Computed properties of MgCdHg8S8Se2 (C2)

This crystal was built from MgZn4S4Se (Imm2; itself made from Zn5S4Se by substitution) by replacing Zn by Hg, then replacing 50% of the Mg by Cd in an ordered pattern.

Structure relaxed by r2SCAN in the program VASP. Also run on that structure: the hybrid HSE06 (VASP).

Computing times, on virtual CPUs of a shared AMD EPYC server
Method | k-points | One run
r2SCAN (VASP) | 4×4×4 | 4.2 min on 16 CPUs
HSE06 (VASP) | 2×2×2 | 5.4 min on 16 CPUs
M06-2X (VASP) | 2×2×2 | 8 min on 16 CPUs
One run is the wall time to compute the 20-atom cell from scratch, at fixed geometry with those k-points, plus any analysis of its bands, orbitals and charges, which differs between methods.

Spin-orbit coupling is left out of the properties listed below, though the crystal holds Hg. The formation energy's elemental references include the S8 molecule.

The crystal is monoclinic (C2). Its primitive cell in extended XYZ format, in Å:
20
Lattice="4.2165 4.2158 0 4.2162 -4.2155 0 -2.1083 -2.1079 -14.8321" pbc="T T T"
Cd 2.108 2.108 -11.929
Mg 2.108 -2.108 -11.93
S 0.058 -2.109 -10.572
S 4.158 -2.107 -10.572
S 2.11 -0.058 -13.285
S 2.106 -4.158 -13.285
S 2.095 0.003 -1.406
S 6.337 -0.002 -1.406
S 4.232 2.098 -4.357
S 4.201 -2.098 -4.357
Hg 2.108 2.108 -5.795
Hg 2.108 -2.108 -5.875
Hg 4.216 0 -9.085
Hg 0 0 -9.091
Hg 0 0 -14.758
Hg 4.216 0 -14.768
Hg 4.216 0 -2.854
Hg 0 0 -2.905
Se 2.106 0.022 -7.461
Se 6.327 -0.022 -7.461

At 0 K, the machine-learned potential MACE-MPA-0 finds no imaginary vibration in a supercell of 80 atoms.

Property | Method and value
Band gap (eV) | r2SCAN gives 0.10, HSE06 gives 0.64
Formation energy (eV/atom) | r2SCAN gives −0.403
Volume per atom (Å³) | r2SCAN gives 26.36

The r2SCAN gap is so narrow that the bands may be crossed or inverted. M06-2X typically makes a semiconductor's gap 2.3 eV too wide. The hybrid M06-2X in the program VASP disagrees on the band gap, giving 2.88 eV.